Monoclinic V2NiSi2 from first principles

The starting structure is a calculated one from the Alexandria database (agm002316299).

Method
r2SCAN: meta-GGA DFT (our DFT code), gave the structure
HSE06: hybrid DFT (our DFT code), at the r2SCAN geometry
PBEsol: plane-wave DFT (our DFT code), relaxed for itself
PET-OMat-S: machine-learned potential, relaxed for itself

Computing times, on virtual CPUs of a shared AMD EPYC server
Method | k-points | One run
r2SCAN (our DFT code) | 10×10×4 | 87 s on 1 CPU
r2SCAN (VASP) | 10×10×4 | not given
PBEsol (our DFT code) | 10×10×4 | 80 s on 1 CPU
TM (VASP) | 10×10×4 | not given
r2SCAN (our DFT code, second run) | 10×10×4 | 66 s on 1 CPU
HSE06 (our DFT code) | 10×10×4 | 57 s on 8 CPUs
HSE03 (our DFT code) | 10×10×4 | 60 s on 8 CPUs
PET-OMat-S | n/a | under 1 s on 1 CPU
One run is the wall time to compute the 10-atom cell from scratch, at fixed geometry with those k-points, plus any analysis of its bands, orbitals and charges, which differs between methods.

The properties listed below are for a state with no moment on Ni. HSE06 tends to make a metal's bands too wide and its moments too large, so a GGA is often nearer to measurement. The density of states is a broadened average over interpolated bands, and can be 20% or more from the value at the Fermi level itself.

Structure
data_V2NiSi2
_symmetry_space_group_name_H-M 'C2/m'
_symmetry_Int_Tables_number 12
_cell_length_a 9.256
_cell_length_b 3.543
_cell_length_c 8.663
_cell_angle_alpha 90
_cell_angle_beta 118.08
_cell_angle_gamma 90
loop_
_atom_site_label
_atom_site_fract_x
_atom_site_fract_y
_atom_site_fract_z
Si1 0.6422 0 0.068
Si2 0.5327 0 0.3858
V1 0.0183 0 0.1783
V2 0.1908 0 0.6006
Ni1 0.2925 0 0.1512

Stability
At 0 K, PBEsol finds no imaginary vibration at the zone centre.

Properties
Property | r2SCAN | HSE06 | PBEsol | PET-OMat-S
Formation energy (eV/atom) | −0.502 | n/a | −0.545 | −0.467
Volume per atom (Å³) | 12.53 | n/a | 12.43 | 12.79
Bulk modulus (GPa) | n/a | n/a | 200 | 181
Density of states at E_F (states/eV per atom) | 0.44 | 0.27 | 0.49 | n/a
Shear modulus (GPa) | n/a | n/a | 83 | 60
Debye temperature from elasticity (K) | n/a | n/a | 544 | 467
Highest phonon at Γ (cm⁻¹) | n/a | n/a | 498 | 490

It has no band gap in r2SCAN, and the states at the Fermi level are mainly V d. It has none in HSE06 or HSE03 either.